Relaxed structures: ScCu4Cd

Biaxial strain was applied to ScCu4Cd in the (110) plane. Positive strain is tensile. The atoms and the rest of the lattice relaxed, so that the only stress is the imposed one.

ScCu4Cd (F-43m), relaxed in optPBE-vdW (VASP):
{"group": "F-43m", "cell": {"a": 7.105}, "sites": [["Cd", "4d", 0.25, 0.25, 0.75], ["Cu", "16e", 0.1249, 0.1249, 0.3751], ["Sc", "4a", 0, 0, 0]]}

ScCu4Cd (F-43m), relaxed in r2SCAN+SOC (our DFT code):
{"group": "F-43m", "cell": {"a": 6.991}, "sites": [["Cd", "4d", 0.25, 0.25, 0.75], ["Cu", "16e", 0.1247, 0.1247, 0.3753], ["Sc", "4a", 0, 0, 0]]}

ScCu4Cd (F-43m), -2.4% biaxial strain in the (110) plane, relaxed in r2SCAN (our DFT code):
{"group": "Imm2", "cell": {"a": 4.825, "b": 5.044, "c": 6.824}, "sites": [["Cd", "2b", 0, 0.5, 0.2482], ["Cu", "4c", 0.2498, 0, 0.3757], ["Cu", "4d", 0, 0.2498, 0.6246], ["Sc", "2a", 0, 0, 0.0012]]}

ScCu4Cd (F-43m), -2.4% biaxial strain in the (110) plane, relaxed in PBEsol (our DFT code):
{"group": "Imm2", "cell": {"a": 4.796, "b": 5.013, "c": 6.782}, "sites": [["Cd", "2b", 0, 0.5, 0.2483], ["Cu", "4c", 0.2498, 0, 0.3756], ["Cu", "4d", 0, 0.2499, 0.6246], ["Sc", "2a", 0, 0, 0.0012]]}

ScCu4Cd (F-43m), -2.4% biaxial strain in the (110) plane, relaxed in optPBE-vdW (VASP):
{"group": "Imm2", "cell": {"a": 4.903, "b": 5.13, "c": 6.934}, "sites": [["Cd", "2b", 0, 0.5, 0.2484], ["Cu", "4c", 0.2499, 0, 0.3754], ["Cu", "4d", 0, 0.2501, 0.6247], ["Sc", "2a", 0, 0, 0.0012]]}

ScCu4Cd (F-43m), -2.4% biaxial strain in the (110) plane, relaxed in r2SCAN+SOC (our DFT code):
{"group": "Imm2", "cell": {"a": 4.825, "b": 5.041, "c": 6.823}, "sites": [["Cd", "2b", 0, 0.5, 0.2482], ["Cu", "4c", 0.2498, 0, 0.3757], ["Cu", "4d", 0, 0.2498, 0.6246], ["Sc", "2a", 0, 0, 0.0012]]}

ScCu4Cd (F-43m), -2.4% biaxial strain in the (110) plane, relaxed in HSE06 (our DFT code):
{"group": "Imm2", "cell": {"a": 4.88, "b": 5.096, "c": 6.901}, "sites": [["Cd", "2b", 0, 0.5, 0.2484], ["Cu", "4c", 0.2498, 0, 0.3756], ["Cu", "4d", 0, 0.2497, 0.6245], ["Sc", "2a", 0, 0, 0.0014]]}

ScCu4Cd (F-43m), -2.4% biaxial strain in the (110) plane, relaxed in LDA (SIESTA):
{"group": "Imm2", "cell": {"a": 4.726, "b": 4.942, "c": 6.684}, "sites": [["Cd", "2b", 0, 0.5, 0.2488], ["Cu", "4c", 0.2498, 0, 0.3753], ["Cu", "4d", 0, 0.2498, 0.6246], ["Sc", "2a", 0, 0, 0.0013]]}

ScCu4Cd (F-43m), -1.2% biaxial strain in the (110) plane, relaxed in r2SCAN (our DFT code):
{"group": "Imm2", "cell": {"a": 4.885, "b": 4.991, "c": 6.908}, "sites": [["Cd", "2b", 0, 0.5, 0.249], ["Cu", "4c", 0.2497, 0, 0.3755], ["Cu", "4d", 0, 0.2497, 0.6247], ["Sc", "2a", 0, 0, 0.0006]]}

ScCu4Cd (F-43m), -1.2% biaxial strain in the (110) plane, relaxed in PBEsol (our DFT code):
{"group": "Imm2", "cell": {"a": 4.855, "b": 4.96, "c": 6.866}, "sites": [["Cd", "2b", 0, 0.5, 0.2491], ["Cu", "4c", 0.2497, 0, 0.3754], ["Cu", "4d", 0, 0.2497, 0.6247], ["Sc", "2a", 0, 0, 0.0006]]}

ScCu4Cd (F-43m), -1.2% biaxial strain in the (110) plane, relaxed in optPBE-vdW (VASP):
{"group": "Imm2", "cell": {"a": 4.964, "b": 5.074, "c": 7.02}, "sites": [["Cd", "2b", 0, 0.5, 0.2491], ["Cu", "4c", 0.2498, 0, 0.3753], ["Cu", "4d", 0, 0.2499, 0.6248], ["Sc", "2a", 0, 0, 0.0006]]}

ScCu4Cd (F-43m), -1.2% biaxial strain in the (110) plane, relaxed in r2SCAN+SOC (our DFT code):
{"group": "Imm2", "cell": {"a": 4.884, "b": 4.989, "c": 6.907}, "sites": [["Cd", "2b", 0, 0.5, 0.249], ["Cu", "4c", 0.2496, 0, 0.3755], ["Cu", "4d", 0, 0.2496, 0.6247], ["Sc", "2a", 0, 0, 0.0006]]}

ScCu4Cd (F-43m), -1.2% biaxial strain in the (110) plane, relaxed in HSE06 (our DFT code):
{"group": "Imm2", "cell": {"a": 4.94, "b": 5.046, "c": 6.986}, "sites": [["Cd", "2b", 0, 0.5, 0.2491], ["Cu", "4c", 0.2497, 0, 0.3754], ["Cu", "4d", 0, 0.2496, 0.6247], ["Sc", "2a", 0, 0, 0.0007]]}

ScCu4Cd (F-43m), -1.2% biaxial strain in the (110) plane, relaxed in LDA (SIESTA):
{"group": "Imm2", "cell": {"a": 4.784, "b": 4.89, "c": 6.766}, "sites": [["Cd", "2b", 0, 0.5, 0.2494], ["Cu", "4c", 0.2497, 0, 0.3753], ["Cu", "4d", 0, 0.2497, 0.6246], ["Sc", "2a", 0, 0, 0.0008]]}

ScCu4Cd (F-43m), +1.2% biaxial strain in the (110) plane, relaxed in r2SCAN (our DFT code):
{"group": "Imm2", "cell": {"a": 4.902, "b": 5.003, "c": 7.076}, "sites": [["Cd", "2b", 0, 0.5, 0.2489], ["Cu", "4c", 0.2494, 0, 0.3752], ["Cu", "4d", 0, 0.2493, 0.625], ["Sc", "2a", 0, 0, 0.0006]]}

ScCu4Cd (F-43m), +1.2% biaxial strain in the (110) plane, relaxed in PBEsol (our DFT code):
{"group": "Imm2", "cell": {"a": 4.872, "b": 4.973, "c": 7.033}, "sites": [["Cd", "2b", 0, 0.5, 0.2489], ["Cu", "4c", 0.2494, 0, 0.3752], ["Cu", "4d", 0, 0.2494, 0.625], ["Sc", "2a", 0, 0, 0.0006]]}

ScCu4Cd (F-43m), +1.2% biaxial strain in the (110) plane, relaxed in optPBE-vdW (VASP):
{"group": "Imm2", "cell": {"a": 4.98, "b": 5.084, "c": 7.19}, "sites": [["Cd", "2b", 0, 0.5, 0.249], ["Cu", "4c", 0.2497, 0, 0.3751], ["Cu", "4d", 0, 0.2497, 0.6251], ["Sc", "2a", 0, 0, 0.0007]]}

ScCu4Cd (F-43m), +1.2% biaxial strain in the (110) plane, relaxed in r2SCAN+SOC (our DFT code):
{"group": "Imm2", "cell": {"a": 4.903, "b": 5.003, "c": 7.075}, "sites": [["Cd", "2b", 0, 0.5, 0.2489], ["Cu", "4c", 0.2494, 0, 0.3752], ["Cu", "4d", 0, 0.2493, 0.625], ["Sc", "2a", 0, 0, 0.0006]]}

ScCu4Cd (F-43m), +1.2% biaxial strain in the (110) plane, relaxed in HSE06 (our DFT code):
{"group": "Imm2", "cell": {"a": 4.96, "b": 5.06, "c": 7.156}, "sites": [["Cd", "2b", 0, 0.5, 0.2489], ["Cu", "4c", 0.2495, 0, 0.3752], ["Cu", "4d", 0, 0.2493, 0.625], ["Sc", "2a", 0, 0, 0.0007]]}

ScCu4Cd (F-43m), +1.2% biaxial strain in the (110) plane, relaxed in LDA (SIESTA):
{"group": "Imm2", "cell": {"a": 4.802, "b": 4.9, "c": 6.93}, "sites": [["Cd", "2b", 0, 0.5, 0.2494], ["Cu", "4c", 0.2495, 0, 0.3751], ["Cu", "4d", 0, 0.2495, 0.6249], ["Sc", "2a", 0, 0, 0.0007]]}

ScCu4Cd (F-43m), +2.4% biaxial strain in the (110) plane, relaxed in r2SCAN (our DFT code):
{"group": "Imm2", "cell": {"a": 4.864, "b": 5.063, "c": 7.16}, "sites": [["Cd", "2b", 0, 0.5, 0.2476], ["Cu", "4c", 0.2493, 0, 0.3752], ["Cu", "4d", 0, 0.2492, 0.6254], ["Sc", "2a", 0, 0, 0.0012]]}

ScCu4Cd (F-43m), +2.4% biaxial strain in the (110) plane, relaxed in PBEsol (our DFT code):
{"group": "Imm2", "cell": {"a": 4.834, "b": 5.032, "c": 7.116}, "sites": [["Cd", "2b", 0, 0.5, 0.2477], ["Cu", "4c", 0.2494, 0, 0.3752], ["Cu", "4d", 0, 0.2492, 0.6253], ["Sc", "2a", 0, 0, 0.0013]]}

ScCu4Cd (F-43m), +2.4% biaxial strain in the (110) plane, relaxed in LDA (VASP):
{"group": "Imm2", "cell": {"a": 4.778, "b": 4.979, "c": 7.042}, "sites": [["Cd", "2b", 0, 0.5, 0.2478], ["Cu", "4c", 0.2494, 0, 0.3752], ["Cu", "4d", 0, 0.2493, 0.6253], ["Sc", "2a", 0, 0, 0.0012]]}

ScCu4Cd (F-43m), +2.4% biaxial strain in the (110) plane, relaxed in optPBE-vdW (VASP):
{"group": "Imm2", "cell": {"a": 4.94, "b": 5.144, "c": 7.275}, "sites": [["Cd", "2b", 0, 0.5, 0.2479], ["Cu", "4c", 0.2496, 0, 0.3751], ["Cu", "4d", 0, 0.2496, 0.6253], ["Sc", "2a", 0, 0, 0.0014]]}

ScCu4Cd (F-43m), +2.4% biaxial strain in the (110) plane, relaxed in r2SCAN+SOC (our DFT code):
{"group": "Imm2", "cell": {"a": 4.864, "b": 5.062, "c": 7.159}, "sites": [["Cd", "2b", 0, 0.5, 0.2476], ["Cu", "4c", 0.2493, 0, 0.3753], ["Cu", "4d", 0, 0.2491, 0.6254], ["Sc", "2a", 0, 0, 0.0012]]}

ScCu4Cd (F-43m), +2.4% biaxial strain in the (110) plane, relaxed in HSE06 (our DFT code):
{"group": "Imm2", "cell": {"a": 4.923, "b": 5.12, "c": 7.24}, "sites": [["Cd", "2b", 0, 0.5, 0.2478], ["Cu", "4c", 0.2494, 0, 0.3752], ["Cu", "4d", 0, 0.2491, 0.6253], ["Sc", "2a", 0, 0, 0.0013]]}

ScCu4Cd (F-43m), +2.4% biaxial strain in the (110) plane, other dimensions held, relaxed in r2SCAN (our DFT code):
{"group": "Imm2", "cell": {"a": 4.944, "b": 5.063, "c": 7.16}, "sites": [["Cd", "2b", 0, 0.5, 0.2485], ["Cu", "4c", 0.2494, 0, 0.3752], ["Cu", "4d", 0, 0.2493, 0.6251], ["Sc", "2a", 0, 0, 0.0008]]}

ScCu4Cd (F-43m), +2.4% biaxial strain in the (110) plane, other dimensions held, relaxed in PBEsol (our DFT code):
{"group": "Imm2", "cell": {"a": 4.914, "b": 5.032, "c": 7.116}, "sites": [["Cd", "2b", 0, 0.5, 0.2486], ["Cu", "4c", 0.2494, 0, 0.3752], ["Cu", "4d", 0, 0.2494, 0.6251], ["Sc", "2a", 0, 0, 0.0008]]}

ScCu4Cd (F-43m), +2.4% biaxial strain in the (110) plane, other dimensions held, relaxed in optPBE-vdW (VASP):
{"group": "Imm2", "cell": {"a": 5.024, "b": 5.144, "c": 7.275}, "sites": [["Cd", "2b", 0, 0.5, 0.2488], ["Cu", "4c", 0.2497, 0, 0.375], ["Cu", "4d", 0, 0.2498, 0.6252], ["Sc", "2a", 0, 0, 0.0009]]}

ScCu4Cd (F-43m), +2.4% biaxial strain in the (110) plane, other dimensions held, relaxed in r2SCAN+SOC (our DFT code):
{"group": "Imm2", "cell": {"a": 4.943, "b": 5.062, "c": 7.159}, "sites": [["Cd", "2b", 0, 0.5, 0.2485], ["Cu", "4c", 0.2493, 0, 0.3752], ["Cu", "4d", 0, 0.2492, 0.6251], ["Sc", "2a", 0, 0, 0.0008]]}

ScCu4Cd (F-43m), +2.4% biaxial strain in the (110) plane, other dimensions held, relaxed in HSE06 (our DFT code):
{"group": "Imm2", "cell": {"a": 5.0, "b": 5.12, "c": 7.24}, "sites": [["Cd", "2b", 0, 0.5, 0.2486], ["Cu", "4c", 0.2495, 0, 0.3752], ["Cu", "4d", 0, 0.2493, 0.6251], ["Sc", "2a", 0, 0, 0.0008]]}

ScCu4Cd (F-43m), +2.4% biaxial strain in the (110) plane, other dimensions held, relaxed in LDA (SIESTA):
{"group": "Imm2", "cell": {"a": 4.842, "b": 4.959, "c": 7.012}, "sites": [["Cd", "2b", 0, 0.5, 0.2491], ["Cu", "4c", 0.2495, 0, 0.3751], ["Cu", "4d", 0, 0.2494, 0.6248], ["Sc", "2a", 0, 0, 0.0011]]}
